Relaxed structures: Hf2Zr2S7Te

In Hf2Zr2S7Te, one Zr atom in 4 (next to 4 S and 2 Te) was replaced by V or Ta. All runs used one cell of 24 atoms, in which the atoms and the lattice relaxed.

Hf2Zr2S7Te (Pm), relaxed in r2SCAN+D3(BJ):
{"group": "Pm", "cell": {"a": 6.387, "b": 3.679, "c": 12.165, "beta": 90.04}, "sites": [["Hf", "1a", 0.0078, 0, 0.9862], ["Hf", "1a", 0.9995, 0, 0.5081], ["S", "1a", 0.3286, 0, 0.3896], ["S", "1a", 0.332, 0, 0.868], ["S", "1a", 0.6686, 0, 0.6245], ["S", "1b", 0.1642, 0.5, 0.6247], ["S", "1b", 0.1646, 0.5, 0.1034], ["S", "1b", 0.8347, 0.5, 0.8724], ["S", "1b", 0.8362, 0.5, 0.3911], ["Te", "1a", 0.6692, 0, 0.1424], ["Zr", "1b", 0.4956, 0.5, 0.9826], ["Zr", "1b", 0.499, 0.5, 0.5072]]}

Hf2Zr2S7Te (Pm), relaxed in rVV10:
{"group": "Pm", "cell": {"a": 6.446, "b": 3.709, "c": 12.135, "beta": 90.04}, "sites": [["Hf", "1a", 0.0078, 0, 0.014], ["Hf", "1a", 0.9999, 0, 0.4919], ["S", "1a", 0.3296, 0, 0.6123], ["S", "1a", 0.3322, 0, 0.1345], ["S", "1a", 0.6685, 0, 0.3735], ["S", "1b", 0.1645, 0.5, 0.8947], ["S", "1b", 0.1646, 0.5, 0.3732], ["S", "1b", 0.8342, 0.5, 0.1296], ["S", "1b", 0.8364, 0.5, 0.6108], ["Te", "1a", 0.668, 0, 0.8545], ["Zr", "1b", 0.4952, 0.5, 0.0184], ["Zr", "1b", 0.4992, 0.5, 0.4925]]}

V substituting for Zr (next to 4 S and 2 Te) in Hf2Zr2S7Te (Pm), 1 in 4, spin-polarized, relaxed in r2SCAN+D3(BJ):
24
Lattice="0 7.2399 0 -6.3497 3.62 0.007 -0.0127 -3.62 12.1602" pbc="T T T"
S -5.239 9.05 1.234
S -5.279 5.43 1.25
Te -2.126 3.565 1.705
Te -2.126 7.295 1.705
S -4.281 3.615 4.735
S -1.057 5.43 4.741
S -4.281 7.244 4.735
S -1.06 1.81 4.754
Hf -0.016 0 6.188
Zr -3.194 1.81 6.191
Hf -0.016 3.62 6.188
Zr -3.195 5.43 6.173
S -2.113 -0.005 7.622
S -5.318 1.81 7.637
S -2.113 3.625 7.622
S -5.313 5.43 7.626
S -4.198 -0.083 10.581
S -1.054 1.81 10.569
S -4.198 3.703 10.581
S -1.174 -1.81 10.69
Zr -3.222 1.81 11.894
Hf -6.283 3.631 11.968
V -3.233 5.43 11.968
Hf -6.283 7.229 11.968

V substituting for Zr (next to 4 S and 2 Te) in Hf2Zr2S7Te (Pm), 1 in 4, spin-polarized, relaxed in rVV10:
24
Lattice="0 7.3122 0 -6.3977 3.6561 0.0078 -0.0143 -3.6561 12.1241" pbc="T T T"
S -5.324 5.484 1.276
S -5.284 9.14 1.261
Te -2.152 3.606 1.732
Te -2.152 7.363 1.732
S -1.067 1.828 4.711
S -4.307 3.65 4.691
S -1.063 5.484 4.697
S -4.307 7.318 4.691
Zr -3.217 5.484 6.15
Hf -0.013 0 6.165
Zr -3.216 1.828 6.174
Hf -0.013 3.657 6.165
S -2.128 -0.006 7.62
S -5.355 1.828 7.639
S -2.128 3.662 7.62
S -5.348 5.484 7.624
S -4.222 -0.098 10.534
S -1.066 1.828 10.51
S -4.222 3.754 10.534
S -1.199 -1.828 10.634
Zr -3.246 1.828 11.85
Hf -6.334 3.658 11.924
Hf -6.334 7.31 11.924
V -3.275 5.484 11.975

Ta substituting for Zr (next to 4 S and 2 Te) in Hf2Zr2S7Te (Pm), 1 in 4, relaxed in r2SCAN+D3(BJ):
24
Lattice="0 7.2793 0 -6.316 3.6397 0.0096 -0.0176 -3.6397 12.1439" pbc="T T T"
S -5.274 5.459 1.268
S -5.225 9.099 1.284
Te -2.103 3.622 1.729
Te -2.103 7.297 1.729
S -1.05 1.82 4.727
S -4.256 3.636 4.711
S -1.047 5.459 4.722
S -4.256 7.283 4.711
Hf -0.016 0 6.169
Zr -3.177 1.82 6.166
Hf -0.016 3.64 6.169
Zr -3.178 5.459 6.155
S -2.105 -0.003 7.604
S -5.293 1.82 7.618
S -2.105 3.643 7.604
S -5.289 5.459 7.608
S -4.195 -0.083 10.549
S -4.195 3.722 10.549
S -1.155 -1.82 10.623
S -1.047 1.82 10.558
Zr -3.19 1.82 11.929
Hf -6.274 3.638 11.966
Ta -3.215 5.459 12.017
Hf -6.274 7.281 11.966

Ta substituting for Zr (next to 4 S and 2 Te) in Hf2Zr2S7Te (Pm), 1 in 4, relaxed in rVV10:
24
Lattice="0 7.3455 0 -6.3778 3.6727 0.006 -0.0109 -3.6727 12.1339" pbc="T T T"
S -5.325 5.509 1.285
S -5.279 9.182 1.302
Te -2.127 3.657 1.762
Te -2.127 7.361 1.762
S -1.056 1.836 4.702
S -4.289 3.669 4.683
S -1.052 5.509 4.696
S -4.289 7.349 4.683
Zr -3.204 5.509 6.148
Hf -0.011 0 6.165
Zr -3.203 1.836 6.162
Hf -0.011 3.673 6.165
S -2.123 -0.004 7.618
S -5.338 1.836 7.632
S -2.123 3.676 7.618
S -5.333 5.509 7.621
S -4.231 -0.079 10.51
S -1.056 1.836 10.528
S -4.231 3.751 10.51
S -1.158 -1.836 10.588
Zr -3.218 1.836 11.908
Hf -6.329 3.671 11.95
Ta -3.243 5.509 11.995
Hf -6.329 7.348 11.95
